Relaxed structures: Ca2Al3

Films of Ca2Al3 with (100) faces were cut to different thicknesses. Each has the bulk's composition, and bare surfaces. The in-plane lattice was held at the bulk's, and all atoms relaxed.

Ca2Al3 (Fdd2), relaxed in PBEsol:
{"group": "Fdd2", "cell": {"a": 10.131, "b": 15.533, "c": 6.051}, "sites": [["Al", "8a", 0, 0, 0.2154], ["Al", "16b", 0.0756, 0.1228, 0.5065], ["Ca", "16b", 0.0791, 0.1992, 0.0016]]}

Ca2Al3 (Fdd2), relaxed in r2SCAN+D4:
{"group": "Fdd2", "cell": {"a": 10.143, "b": 15.717, "c": 6.082}, "sites": [["Al", "8a", 0, 0, 0.2246], ["Al", "16b", 0.0767, 0.124, 0.5043], ["Ca", "16b", 0.0802, 0.1999, 0.9991]]}

The (100) surface of Ca2Al3 (Fdd2), 5.1 Å film, relaxed in r2SCAN:
10
Lattice="6.1018 0 0 -3.0509 7.8815 0 0 0 17.1345" pbc="T T F"
Ca 2.914 1.652 6.573
Al -0.149 1.672 7.166
Ca 0 5.053 7.217
Al 3.298 6.965 7.782
Al 2.977 4.362 8.027
Al 4.502 0.421 9.107
Al 4.823 3.024 9.352
Ca 1.526 1.112 9.917
Al -1.675 5.613 9.968
Ca 1.389 5.592 10.562

The (100) surface of Ca2Al3 (Fdd2), 5.1 Å film, relaxed in PBEsol:
10
Lattice="6.0509 0 0 -3.0255 7.7667 0 0 0 17.1345" pbc="T T F"
Ca 2.812 1.376 6.604
Ca 0.058 5.085 7.2
Al -0.226 1.854 7.295
Al 3.286 6.913 7.514
Al 3.034 4.189 7.95
Al 4.547 0.305 9.184
Al 4.799 3.029 9.62
Al -1.739 5.737 9.839
Ca 1.571 1.202 9.934
Ca 1.3 5.26 10.53

The (100) surface of Ca2Al3 (Fdd2), 5.1 Å film, relaxed in r2SCAN+D4:
10
Lattice="6.0815 0 0 -3.0407 7.8587 0 0 0 17.1345" pbc="T T F"
Ca 2.898 1.623 6.576
Al -0.155 1.684 7.18
Ca 0.004 5.046 7.209
Al 3.289 6.95 7.761
Al 2.974 4.343 8.015
Al 4.495 0.413 9.119
Al 4.81 3.021 9.373
Ca 1.524 1.117 9.925
Al -1.676 5.614 9.955
Ca 1.377 5.552 10.559

The (100) surface of Ca2Al3 (Fdd2), 7.6 Å film, relaxed in r2SCAN:
15
Lattice="6.1018 0 0 -3.0509 7.8815 0 0 0 19.6672" pbc="T T F"
Ca 3.057 2.974 6.726
Al -0.022 2.311 6.9
Ca 0.004 5.357 7.359
Al 4.779 0.218 7.674
Al 3.022 5.699 8.477
Ca 1.609 0.53 8.917
Al 4.956 2.634 9.319
Al 1.461 3.941 9.834
Al -1.145 5.248 10.349
Ca 1.609 7.351 10.75
Al 3.022 2.183 11.19
Al -1.323 7.664 11.993
Ca 0.004 2.524 12.309
Al -0.022 5.571 12.767
Ca 3.057 4.908 12.941

The (100) surface of Ca2Al3 (Fdd2), 7.6 Å film, relaxed in PBEsol:
15
Lattice="6.0509 0 0 -3.0255 7.7667 0 0 0 19.6672" pbc="T T F"
Ca 3.047 2.929 6.709
Al 0 2.291 6.898
Ca -0.002 5.297 7.373
Al 4.725 0.218 7.687
Al 3.002 5.608 8.454
Ca 1.598 0.543 8.935
Al 4.896 2.595 9.312
Al 1.437 3.883 9.834
Al -1.155 5.172 10.355
Ca 1.598 7.224 10.732
Al 3.002 2.159 11.213
Al -1.326 7.549 11.98
Ca -0.002 2.47 12.294
Al 0 5.476 12.769
Ca 3.047 4.837 12.958

The (100) surface of Ca2Al3 (Fdd2), 7.6 Å film, relaxed in r2SCAN+D4:
15
Lattice="6.0815 0 0 -3.0407 7.8587 0 0 0 19.6672" pbc="T T F"
Ca 3.048 2.966 6.717
Al -0.02 2.304 6.901
Ca 0.002 5.346 7.359
Al 4.762 0.216 7.677
Al 3.013 5.682 8.474
Ca 1.608 0.533 8.919
Al 4.934 2.627 9.316
Al 1.457 3.929 9.834
Al -1.147 5.232 10.351
Ca 1.608 7.326 10.748
Al 3.013 2.177 11.193
Al -1.319 7.642 11.99
Ca 0.002 2.513 12.308
Al -0.02 5.554 12.766
Ca 3.048 4.892 12.95

The (100) surface of Ca2Al3 (Fdd2), 10.1 Å film, relaxed in r2SCAN:
20
Lattice="6.1018 0 0 -3.0509 7.8815 0 0 0 22.1998" pbc="T T F"
Ca 3.016 3.077 6.536
Al -0.088 2.057 6.829
Al 1.599 7.863 7.585
Ca 0.059 4.898 8.011
Al 3.166 5.846 8.091
Ca 1.592 0.687 9
Al 4.485 2.081 9.103
Al 2.744 3.918 9.916
Al -1.563 5.842 10.583
Ca 1.543 7.08 10.66
Ca 0.018 3.139 11.54
Al 3.014 1.901 11.617
Al -1.832 7.858 12.284
Al -0.091 6.021 13.097
Ca 3.117 4.628 13.2
Al 1.641 1.906 14.109
Ca 4.635 0.957 14.189
Al 0.074 3.922 14.615
Al 1.437 5.997 15.371
Ca -1.56 7.018 15.664

The (100) surface of Ca2Al3 (Fdd2), 10.1 Å film, relaxed in PBEsol:
20
Lattice="6.0509 0 0 -3.0255 7.7667 0 0 0 22.1998" pbc="T T F"
Ca 3.009 2.986 6.561
Al -0.06 1.984 6.826
Al 1.484 7.751 7.573
Ca 0.081 4.82 8.004
Al 3.16 5.788 8.057
Ca 1.581 0.718 9.05
Al 4.485 2.094 9.132
Al 2.663 3.863 9.904
Al -1.532 5.742 10.557
Ca 1.544 6.97 10.625
Al 3.006 1.858 11.643
Ca 0.031 3.087 11.575
Al -1.875 7.746 12.296
Al -0.053 5.977 13.068
Ca 3.094 4.602 13.15
Al 1.647 1.905 14.143
Ca 4.62 0.937 14.195
Al -0.029 3.868 14.627
Al 1.453 5.867 15.373
Ca -1.529 6.87 15.638

The (100) surface of Ca2Al3 (Fdd2), 12.7 Å film, relaxed in r2SCAN:
25
Lattice="6.1018 0 0 -3.0509 7.8815 0 0 0 24.7325" pbc="T T F"
Ca 3.011 3.128 6.541
Al -0.091 2.121 6.83
Al 4.667 0.036 7.583
Ca 0.05 4.967 7.987
Al 3.154 5.891 8.112
Ca 1.597 0.716 8.992
Al 4.503 2.142 9.1
Al 2.724 3.966 9.892
Al -1.55 5.867 10.569
Ca 1.519 7.097 10.683
Al 3.063 1.966 11.566
Ca 0.018 3.177 11.565
Al 1.395 0 12.366
Ca 3.069 4.705 13.167
Al 0.012 5.915 13.166
Ca 4.569 0.785 14.05
Al 1.501 2.014 14.163
Al -0.327 3.915 14.84
Al 1.452 5.74 15.632
Ca -1.454 7.165 15.74
Al 0.103 1.99 16.621
Ca 3.101 2.914 16.745
Al 1.616 7.845 17.149
Al 2.96 5.76 17.902
Ca -0.04 4.754 18.192

The (100) surface of Ca2Al3 (Fdd2), 12.7 Å film, relaxed in PBEsol:
25
Lattice="6.0509 0 0 -3.0255 7.7667 0 0 0 24.7325" pbc="T T F"
Ca 3.002 3.054 6.557
Al -0.059 2.097 6.836
Al 4.571 0.07 7.6
Ca 0.078 4.936 7.951
Al 3.144 5.826 8.098
Ca 1.588 0.741 9.037
Al 4.497 2.211 9.122
Al 2.593 3.914 9.879
Al -1.512 5.734 10.54
Ca 1.522 7.011 10.677
Al 3.046 1.946 11.591
Ca 0.026 3.088 11.612
Al 1.347 0 12.366
Ca 3.052 4.679 13.121
Al 0.02 5.821 13.142
Ca 4.547 0.756 14.055
Al 1.513 2.032 14.193
Al -0.432 3.852 14.853
Al 1.471 5.556 15.61
Ca -1.438 7.026 15.696
Al 0.118 1.94 16.634
Ca 3.103 2.831 16.781
Al 1.546 7.697 17.132
Al 2.967 5.67 17.897
Ca -0.024 4.713 18.175
